Relaxed structures: V5Rh4Pd

The amount of Ni in V5Rh4Pd was varied, by putting it in place of one Rh atom (site 1 of 2) in cells of 20 and 10 atoms. In each cell the atoms and the lattice relaxed.

Ni substituting for Rh (site 1 of 2) in V5Rh4Pd (P4/mmm), 12.5% Ni, relaxed in r2SCAN:
20
Lattice="-2.6843 2.6843 0 -2.6843 -2.6843 0 2.6843 0 18.5006" pbc="T T T"
V -2.684 0 0.036
V 0 0 0.036
Ni -1.342 -1.342 1.822
Rh -1.342 1.342 1.82
V -2.684 0 3.625
V 0 0 3.625
Rh -1.342 -1.342 5.462
Rh -1.342 1.342 5.468
V -2.684 0 7.283
V 0 0 7.283
Pd -1.342 -1.342 9.244
Pd -1.342 1.342 9.242
V -2.684 0 11.197
V 0 0 11.197
Rh -1.342 -1.342 13.017
Rh -1.342 1.342 13.013
V -2.684 0 14.859
V 0 0 14.859
Rh -1.342 -1.342 16.702
Rh -1.342 1.342 16.713

Ni substituting for Rh (site 1 of 2) in V5Rh4Pd (P4/mmm), 12.5% Ni, relaxed in PBEsol:
20
Lattice="-2.6689 2.6689 0 -2.6689 -2.6689 0 2.6689 0 18.4115" pbc="T T T"
V -2.669 0 0.035
V 0 0 0.035
Ni -1.334 -1.334 1.815
Rh -1.334 1.334 1.813
V -2.669 0 3.611
V 0 0 3.611
Rh -1.334 -1.334 5.439
Rh -1.334 1.334 5.447
V -2.669 0 7.254
V 0 0 7.254
Pd -1.334 -1.334 9.199
Pd -1.334 1.334 9.197
V -2.669 0 11.138
V 0 0 11.138
Rh -1.334 -1.334 12.949
Rh -1.334 1.334 12.945
V -2.669 0 14.785
V 0 0 14.785
Rh -1.334 -1.334 16.621
Rh -1.334 1.334 16.632

Ni substituting for Rh (site 1 of 2) in V5Rh4Pd (P4/mmm), 12.5% Ni, relaxed in HSE06:
20
Lattice="-2.6643 2.6643 0 -2.6643 -2.6643 0 2.6643 0 18.5101" pbc="T T T"
V -2.664 0 0.03
V 0 0 0.03
Ni -1.332 -1.332 1.823
Rh -1.332 1.332 1.819
V -2.664 0 3.635
V 0 0 3.635
Rh -1.332 -1.332 5.465
Rh -1.332 1.332 5.472
V -2.664 0 7.282
V 0 0 7.282
Pd -1.332 -1.332 9.25
Pd -1.332 1.332 9.248
V -2.664 0 11.208
V 0 0 11.208
Rh -1.332 -1.332 13.022
Rh -1.332 1.332 13.017
V -2.664 0 14.865
V 0 0 14.865
Rh -1.332 -1.332 16.711
Rh -1.332 1.332 16.725

Ni substituting for Rh (site 1 of 2) in V5Rh4Pd (P4/mmm), 25% Ni, relaxed in r2SCAN:
10
Lattice="2.674 0 0 0 2.674 0 0 0 18.4445" pbc="T T T"
V 0 0 0.09
Ni 1.337 1.337 1.816
V 0 0 3.564
Rh 1.337 1.337 5.409
V 0 0 7.233
Pd 1.337 1.337 9.202
V 0 0 11.162
Rh 1.337 1.337 12.987
V 0 0 14.842
Rh 1.337 1.337 16.695

Ni substituting for Rh (site 1 of 2) in V5Rh4Pd (P4/mmm), 25% Ni, relaxed in PBEsol:
10
Lattice="2.6595 0 0 0 2.6595 0 0 0 18.3457" pbc="T T T"
V 0 0 0.091
Ni 1.33 1.33 1.809
V 0 0 3.547
Rh 1.33 1.33 5.385
V 0 0 7.199
Pd 1.33 1.33 9.153
V 0 0 11.096
Rh 1.33 1.33 12.911
V 0 0 14.76
Rh 1.33 1.33 16.605

Ni substituting for Rh (site 1 of 2) in V5Rh4Pd (P4/mmm), 25% Ni, relaxed in HSE06:
10
Lattice="2.6545 0 0 0 2.6545 0 0 0 18.4808" pbc="T T T"
V 0 0 0.05
Ni 1.327 1.327 1.821
V 0 0 3.605
Rh 1.327 1.327 5.436
V 0 0 7.26
Pd 1.327 1.327 9.229
V 0 0 11.191
Rh 1.327 1.327 13.003
V 0 0 14.856
Rh 1.327 1.327 16.712
